Crystal record: MgMn2O4 (Fddd)

The starting structure is Materials Project mp-27510.

PBEsol: plane-wave DFT (VASP), gave the structure
PBE+U: local-orbital DFT (SIESTA; U = 4 eV on Mn 3d), at the PBEsol geometry

Computing times, on virtual CPUs of a shared server
Method | k-points | One run
PBEsol (VASP) | 5×5×5 | not given
PBE+U (SIESTA) | 5×5×5 | 3.1 min on 4 CPUs
One run is the wall time to compute the 14-atom cell from scratch, at fixed geometry with those k-points, plus any analysis of its bands, orbitals and charges, which differs between methods.

The formation energy's elemental references include antiferromagnetic fcc Mn. In PBEsol, the conduction edge lies off the points of symmetry and was only roughly located, which at times puts the electron mass 10% or more off. Bulk MgMn2O4 was computed with one antiparallel order, which can lower its symmetry. At its relaxed geometry under PBEsol, the parallel order ends about 135 meV per magnetic atom higher, and no other order was tried.

The crystal is orthorhombic (Fddd). Its primitive cell in extended XYZ format, in Å:
14
Lattice="0.0949 -5.6779 -0.0001 5.6787 -0.0019 -0.0001 -2.8868 2.8399 4.6573" pbc="T T T"
O 2.876 -1.562 3.534
O 1.278 0.011 1.123
O 4.401 -0.012 1.123
O -0.037 1.561 3.451
O 0.037 -1.561 3.451
O 4.448 -2.851 1.206
O 2.802 1.56 3.534
O 1.325 -2.828 1.206
Mg 2.887 -2.84 0
Mg 2.839 -0.001 2.329
Mn 1.467 -2.839 3.493
Mn 0.024 -1.419 1.164
Mn -1.372 -2.838 3.493
Mn 0.071 -4.258 1.164

Property | Method and value
Band gap (eV) | PBEsol gives 0.86, PBE+U gives 1.71
Formation energy (eV/atom) | PBEsol gives −2.035
Volume per atom (Å³) | PBEsol gives 10.73
Harmonic-mean electron mass (m_e) | PBEsol gives 0.978, PBE+U gives 0.974
Harmonic-mean hole mass (m_e) | PBEsol gives 3.63

In PBEsol the gap is indirect; the valence edge is mainly Mn d and O p; the conduction edge is mainly Mn d and O p.

The machine-learned potential PET-OMat-S relaxes the crystal into a higher symmetry, or very nearly so.